Computed properties of HfZrMoN2 (R3m)

This crystal was derived from HfZrNbN2 (R3m; itself made from Hf3N2 by substitution) by replacing Nb by Mo.

Structure relaxed by r2SCAN in our DFT code. Relaxed separately: the hybrid HSE06 (our DFT code).

Computing times, on virtual CPUs of a shared AMD EPYC server
Method | k-points | One run
r2SCAN (our DFT code) | 14×14×14 | 99 s on 1 CPU
MS0 (VASP) | 14×14×14 | not given
r2SCAN+SOC (our DFT code) | 14×14×14 | 2.1 min on 2 CPUs
HSE06 (our DFT code) | 11×11×11 | 40 s on 8 CPUs
HSEsol (our DFT code) | 11×11×11 | 39 s on 8 CPUs
One run is the wall time to compute the 5-atom cell from scratch, at fixed geometry with those k-points, plus any analysis of its bands, orbitals and charges, which differs between methods.

The plasma energy is the unscreened one, from the bands' slopes on the Fermi surface, which was sampled on a fine grid of its own, and not on the k-mesh. It is not the plasmon's energy, which is shifted by transitions between bands. Among metals that have been measured, Drude fits to optical data mostly come within 10% of such values for simple and noble metals. They are up to about 40% lower for transition metals and their compounds, and lower still for strongly correlated ones. The mean over directions is a root mean square. Spin-orbit coupling can matter with Hf: in tests on metals with 5d elements, it lowered the plasma energy by 5% typically and 17% at most. The resistivity is only the part that phonons cause in a perfect, ordered crystal, by the Boltzmann equation with harmonic phonons and no thermal expansion. In tests, half of 74 compounds measured 1.1 to 2 times r2SCAN's value, or 1.2 to 2.1 times PBEsol's, in part from their defects. A quarter measured more, carbides often several times as much, and a few about a third less than was computed. Spin-orbit coupling is left out, and can matter with Hf: in tests with Ta, W, Re, Ir and Pt, leaving it out put the resistivity 4 to 36% low. With a mean free path under about 3 nm a real metal's resistivity begins to saturate. That is left out, and may be why PBEsol puts titanium's and vanadium's about 25% high. Vanadium's is 60% high in r2SCAN, which makes its coupling too strong. The mean over directions is the inverse of the mean conductivity, and is near a polycrystal's value. HSE06 tends to make a metal's bands too wide and its moments too large, so a GGA is often nearer to measurement.

Property | Method and value
Formation energy (eV/atom) | r2SCAN gives −1.247, HSE06 gives −1.163
Volume per atom (Å³) | r2SCAN gives 13.04, HSE06 gives 12.89
Resistivity from phonons at 300 K (mean over directions), in μΩ cm | r2SCAN gives 57.9
Drude plasma energy (mean over directions), in eV | r2SCAN gives 4.52

It has no band gap in r2SCAN, and the states at the Fermi level are mainly Mo d and Hf d. It has none in HSE06 or HSEsol either. Local-orbital LDA in the program SIESTA disagrees on the formation energy, giving −1.657 eV/atom. PBEsol in our DFT code disagrees on the resistivity from phonons at 300 K (mean over directions), giving 43.0 μΩ cm.

At 0 K, r2SCAN finds no imaginary vibration in a supercell of 625 atoms.

The crystal is trigonal (R3m). Its primitive cell in extended XYZ format, in Å:
5
Lattice="-3.1692 0 0 1.5846 -2.7446 0 1.5846 0.9149 7.4973" pbc="T T T"
N 1.585 -0.915 6.184
N -1.585 -0.915 1.388
Zr 0 0 0.045
Mo 0 -1.83 2.485
Hf 0 0 4.893